Relaxed structures: Mo2STe3

Biaxial strain was applied to Mo2STe3 in the (0001) plane. Positive strain is tensile. The atoms and the rest of the lattice relaxed, so that the only stress is the imposed one.

Mo2STe3 (P3m1), relaxed in rev-vdW-DF2 (Quantum ESPRESSO):
{"group": "P3m1", "cell": {"a": 3.451, "c": 27.261}, "sites": [["Mo", "1b", "1/3", "2/3", 0.3653], ["Mo", "1b", "1/3", "2/3", 0.8902], ["Mo", "1c", "2/3", "1/3", 0.1286], ["Mo", "1c", "2/3", "1/3", 0.627], ["S", "1b", "1/3", "2/3", 0.1814], ["S", "1c", "2/3", "1/3", 0.943], ["Te", "1b", "1/3", "2/3", 0.0594], ["Te", "1b", "1/3", "2/3", 0.5587], ["Te", "1b", "1/3", "2/3", 0.6949], ["Te", "1c", "2/3", "1/3", 0.2971], ["Te", "1c", "2/3", "1/3", 0.4333], ["Te", "1c", "2/3", "1/3", 0.8211]]}

Mo2STe3 (P3m1), relaxed in LDA (SIESTA):
{"group": "P3m1", "cell": {"a": 3.411, "c": 26.575}, "sites": [["Mo", "1b", "1/3", "2/3", 0.3649], ["Mo", "1b", "1/3", "2/3", 0.8909], ["Mo", "1c", "2/3", "1/3", 0.1288], ["Mo", "1c", "2/3", "1/3", 0.627], ["S", "1b", "1/3", "2/3", 0.1826], ["S", "1c", "2/3", "1/3", 0.9447], ["Te", "1b", "1/3", "2/3", 0.0579], ["Te", "1b", "1/3", "2/3", 0.5572], ["Te", "1b", "1/3", "2/3", 0.6966], ["Te", "1c", "2/3", "1/3", 0.295], ["Te", "1c", "2/3", "1/3", 0.4344], ["Te", "1c", "2/3", "1/3", 0.8201]]}

Mo2STe3 (P3m1), +1% biaxial strain in the (0001) plane, relaxed in rev-vdW-DF2 (Quantum ESPRESSO):
{"group": "P3m1", "cell": {"a": 3.485, "c": 27.134}, "sites": [["Mo", "1b", "1/3", "2/3", 0.3653], ["Mo", "1b", "1/3", "2/3", 0.8901], ["Mo", "1c", "2/3", "1/3", 0.1286], ["Mo", "1c", "2/3", "1/3", 0.6269], ["S", "1b", "1/3", "2/3", 0.1813], ["S", "1c", "2/3", "1/3", 0.9429], ["Te", "1b", "1/3", "2/3", 0.0596], ["Te", "1b", "1/3", "2/3", 0.5589], ["Te", "1b", "1/3", "2/3", 0.6947], ["Te", "1c", "2/3", "1/3", 0.2974], ["Te", "1c", "2/3", "1/3", 0.4331], ["Te", "1c", "2/3", "1/3", 0.8212]]}

Mo2STe3 (P3m1), +1% biaxial strain in the (0001) plane, relaxed in LDA (SIESTA):
{"group": "P3m1", "cell": {"a": 3.445, "c": 26.439}, "sites": [["Mo", "1b", "1/3", "2/3", 0.3648], ["Mo", "1b", "1/3", "2/3", 0.891], ["Mo", "1c", "2/3", "1/3", 0.1288], ["Mo", "1c", "2/3", "1/3", 0.627], ["S", "1b", "1/3", "2/3", 0.1824], ["S", "1c", "2/3", "1/3", 0.9446], ["Te", "1b", "1/3", "2/3", 0.058], ["Te", "1b", "1/3", "2/3", 0.5573], ["Te", "1b", "1/3", "2/3", 0.6963], ["Te", "1c", "2/3", "1/3", 0.2952], ["Te", "1c", "2/3", "1/3", 0.4342], ["Te", "1c", "2/3", "1/3", 0.8204]]}

Mo2STe3 (P3m1), +2% biaxial strain in the (0001) plane, relaxed in rev-vdW-DF2 (Quantum ESPRESSO):
{"group": "P3m1", "cell": {"a": 3.52, "c": 26.997}, "sites": [["Mo", "1b", "1/3", "2/3", 0.3653], ["Mo", "1b", "1/3", "2/3", 0.8902], ["Mo", "1c", "2/3", "1/3", 0.1286], ["Mo", "1c", "2/3", "1/3", 0.627], ["S", "1b", "1/3", "2/3", 0.1811], ["S", "1c", "2/3", "1/3", 0.9428], ["Te", "1b", "1/3", "2/3", 0.0596], ["Te", "1b", "1/3", "2/3", 0.5591], ["Te", "1b", "1/3", "2/3", 0.6946], ["Te", "1c", "2/3", "1/3", 0.2975], ["Te", "1c", "2/3", "1/3", 0.4329], ["Te", "1c", "2/3", "1/3", 0.8215]]}

Mo2STe3 (P3m1), +2% biaxial strain in the (0001) plane, relaxed in LDA (SIESTA):
{"group": "P3m1", "cell": {"a": 3.479, "c": 26.294}, "sites": [["Mo", "1b", "1/3", "2/3", 0.3649], ["Mo", "1b", "1/3", "2/3", 0.8911], ["Mo", "1c", "2/3", "1/3", 0.1287], ["Mo", "1c", "2/3", "1/3", 0.6271], ["S", "1b", "1/3", "2/3", 0.1821], ["S", "1c", "2/3", "1/3", 0.9444], ["Te", "1b", "1/3", "2/3", 0.0579], ["Te", "1b", "1/3", "2/3", 0.5575], ["Te", "1b", "1/3", "2/3", 0.6963], ["Te", "1c", "2/3", "1/3", 0.2954], ["Te", "1c", "2/3", "1/3", 0.4341], ["Te", "1c", "2/3", "1/3", 0.8205]]}

Mo2STe3 (P3m1), +3% biaxial strain in the (0001) plane, relaxed in rev-vdW-DF2 (Quantum ESPRESSO):
{"group": "P3m1", "cell": {"a": 3.554, "c": 26.856}, "sites": [["Mo", "1b", "1/3", "2/3", 0.3654], ["Mo", "1b", "1/3", "2/3", 0.8903], ["Mo", "1c", "2/3", "1/3", 0.1284], ["Mo", "1c", "2/3", "1/3", 0.6271], ["S", "1b", "1/3", "2/3", 0.1808], ["S", "1c", "2/3", "1/3", 0.9426], ["Te", "1b", "1/3", "2/3", 0.0595], ["Te", "1b", "1/3", "2/3", 0.5593], ["Te", "1b", "1/3", "2/3", 0.6945], ["Te", "1c", "2/3", "1/3", 0.2977], ["Te", "1c", "2/3", "1/3", 0.4328], ["Te", "1c", "2/3", "1/3", 0.8216]]}

Mo2STe3 (P3m1), +3% biaxial strain in the (0001) plane, relaxed in LDA (SIESTA):
{"group": "P3m1", "cell": {"a": 3.513, "c": 26.165}, "sites": [["Mo", "1b", "1/3", "2/3", 0.3649], ["Mo", "1b", "1/3", "2/3", 0.8911], ["Mo", "1c", "2/3", "1/3", 0.1287], ["Mo", "1c", "2/3", "1/3", 0.6271], ["S", "1b", "1/3", "2/3", 0.1819], ["S", "1c", "2/3", "1/3", 0.9443], ["Te", "1b", "1/3", "2/3", 0.0581], ["Te", "1b", "1/3", "2/3", 0.5577], ["Te", "1b", "1/3", "2/3", 0.6962], ["Te", "1c", "2/3", "1/3", 0.2955], ["Te", "1c", "2/3", "1/3", 0.434], ["Te", "1c", "2/3", "1/3", 0.8207]]}

Mo2STe3 (P3m1), +3% biaxial strain in the (0001) plane, other dimensions held, relaxed in rev-vdW-DF2 (Quantum ESPRESSO):
{"group": "P3m1", "cell": {"a": 3.554, "c": 27.254}, "sites": [["Mo", "1b", "1/3", "2/3", 0.3651], ["Mo", "1b", "1/3", "2/3", 0.8906], ["Mo", "1c", "2/3", "1/3", 0.1283], ["Mo", "1c", "2/3", "1/3", 0.627], ["S", "1b", "1/3", "2/3", 0.18], ["S", "1c", "2/3", "1/3", 0.9422], ["Te", "1b", "1/3", "2/3", 0.0604], ["Te", "1b", "1/3", "2/3", 0.5602], ["Te", "1b", "1/3", "2/3", 0.6936], ["Te", "1c", "2/3", "1/3", 0.2983], ["Te", "1c", "2/3", "1/3", 0.4316], ["Te", "1c", "2/3", "1/3", 0.8228]]}

Mo2STe3 (P3m1), +3% biaxial strain in the (0001) plane, other dimensions held, relaxed in LDA (SIESTA):
{"group": "P3m1", "cell": {"a": 3.513, "c": 26.577}, "sites": [["Mo", "1b", "1/3", "2/3", 0.3646], ["Mo", "1b", "1/3", "2/3", 0.8913], ["Mo", "1c", "2/3", "1/3", 0.1287], ["Mo", "1c", "2/3", "1/3", 0.6269], ["S", "1b", "1/3", "2/3", 0.1813], ["S", "1c", "2/3", "1/3", 0.9437], ["Te", "1b", "1/3", "2/3", 0.0591], ["Te", "1b", "1/3", "2/3", 0.5585], ["Te", "1b", "1/3", "2/3", 0.695], ["Te", "1c", "2/3", "1/3", 0.2963], ["Te", "1c", "2/3", "1/3", 0.4328], ["Te", "1c", "2/3", "1/3", 0.8218]]}
